Computed properties of Sr2CdP2 (P3m1)

Sr2CdP2 was built from Mg2CdP2 (P3m1; itself a constructed crystal) by replacing Mg by Sr.

How was it computed?
VASP relaxed the cell in r2SCAN, with PBE PAW potentials (P, Sr_sv, Cd), a 450 eV cutoff, Gaussian smearing of 0.02 eV. That geometry also served for the hybrid HSE06 (Quantum ESPRESSO). A copy was also relaxed with PBEsol (VASP).

Computing times, on virtual CPUs of a shared Intel Xeon server
Method | k-points | One run
r2SCAN (VASP) | 7×7×4 | not given
PBEsol (VASP) | 7×7×4 | not given
r2SCANh (VASP) | 4×4×2 | not given
HSE06 (Quantum ESPRESSO) | 4×4×2 | 9.6 min on 4 CPUs
One run is the wall time to compute the 5-atom cell from scratch, at fixed geometry with those k-points, plus any analysis of its bands, orbitals and charges, which differs between methods.

The formation energy's elemental references include orthorhombic P.

Where are the atoms?
{"space_group": "P3m1 (No. 156)", "abc_angstrom": [4.478, 4.478, 8.337], "angles": [90, 90, 120], "sites": [["Sr", "1b", 0.3333, 0.6667, 0.9919], ["Sr", "1c", 0.6667, 0.3333, 0.3575], ["P", "1b", 0.3333, 0.6667, 0.6172], ["P", "1a", 0, 0, 0.1585], ["Cd", "1a", 0, 0, 0.6655]]}

What does the calculation predict?
Property | r2SCAN | HSE06 | PBEsol
Band gap (eV) | 0.56 | 0.79 | 0.30
Formation energy (eV/atom) | −0.987 | n/a | −0.821
Volume per atom (Å³) | 28.95 | n/a | 27.82
Bulk modulus (GPa) | n/a | n/a | 39
Harmonic-mean electron mass (m_e) | 0.090 | n/a | 0.061

In r2SCAN the gap is nearly direct; the valence edge is mainly P p; the conduction edge is mainly Cd s and P s.

What has been measured?
A sample of this composition has been made, with a cell that fits Cmc21 (Balvanz et al., 2020).

What is known of its stability?
At 0 K, r2SCAN finds no imaginary vibration at the zone centre, though PBEsol finds a vibration that is very soft or unstable.